Relaxed structures: HfZrSnSe6

Sheets with different numbers of (0001) layers were taken from layered HfZrSnSe6, stacked as in the bulk. Each sheet stands free in vacuum, and its atoms and in-plane lattice relaxed.

A sheet of HfZrSnSe6 (P312), 1 layer, relaxed in PBE+D3(BJ):
9
Lattice="6.5505 0 0 -3.2752 5.6729 0 0 0 16.1883" pbc="T T F"
Se 1.095 1.928 6.495
Se -2.154 3.76 6.495
Se 1.058 5.658 6.495
Sn 0 0 8.094
Zr 3.275 1.891 8.094
Hf 0 3.782 8.094
Se -1.095 1.928 9.693
Se 2.154 3.76 9.693
Se -1.058 5.658 9.693

A sheet of HfZrSnSe6 (P312), 2 layers, relaxed in PBE+D3(BJ):
18
Lattice="6.5423 0 0 -3.2711 5.6658 0 0 0 22.1887" pbc="T T F"
Se 1.1 1.929 6.426
Se -2.15 3.749 6.426
Se 1.051 5.654 6.426
Sn 0 0 8.003
Hf 0 3.777 8.029
Zr 3.271 1.889 8.051
Se -1.092 1.928 9.627
Se 2.148 3.756 9.627
Se -1.056 5.648 9.627
Se 1.092 1.928 12.562
Se -2.148 3.756 12.562
Se 1.056 5.648 12.562
Zr 3.271 1.889 14.138
Sn 0 0 14.185
Hf 0 3.777 14.16
Se -1.1 1.929 15.763
Se 2.15 3.749 15.763
Se -1.051 5.654 15.763

A sheet of HfZrSnSe6 (P312), 3 layers, relaxed in PBE+D3(BJ):
27
Lattice="6.5395 0 0 -3.2698 5.6634 0 0 0 28.1891" pbc="T T F"
Se 1.1 1.929 6.366
Se -2.149 3.746 6.366
Se 1.049 5.652 6.366
Sn 0 0 7.941
Zr 3.27 1.888 7.995
Hf 0 3.776 7.97
Se -1.091 1.926 9.568
Se 2.147 3.755 9.568
Se -1.056 5.645 9.568
Se 1.098 1.93 12.495
Se -2.147 3.748 12.495
Se 1.049 5.649 12.495
Sn 0 0 14.095
Zr 3.27 1.888 14.095
Hf 0 3.776 14.095
Se -1.098 1.93 15.694
Se 2.147 3.748 15.694
Se -1.049 5.649 15.694
Se 1.091 1.926 18.621
Se -2.147 3.755 18.621
Se 1.056 5.645 18.621
Sn 0 0 20.249
Zr 3.27 1.888 20.194
Hf 0 3.776 20.219
Se -1.1 1.929 21.823
Se 2.149 3.746 21.823
Se -1.049 5.652 21.823
